Relaxed structures: SiC

The crystal structure of SiC was changed from R3m to wurtzite, rocksalt or P63mc. The composition was held, and the atoms and the lattice relaxed within each structure's symmetry.

SiC (R3m), unstable to distortion according to a learned potential, relaxed in rev-vdW-DF2 (VASP):
{"group": "R3m", "cell": {"a": 2.862, "c": 38.408}, "sites": [["C", "3a", 0, 0, 0.3744], ["C", "3a", 0, 0, 0.4143], ["C", "3a", 0, 0, 0.6391], ["C", "3a", 0, 0, 0.9596], ["Si", "3a", 0, 0, 0.1021], ["Si", "3a", 0, 0, 0.1642], ["Si", "3a", 0, 0, 0.6883], ["Si", "3a", 0, 0, 0.9081]]}
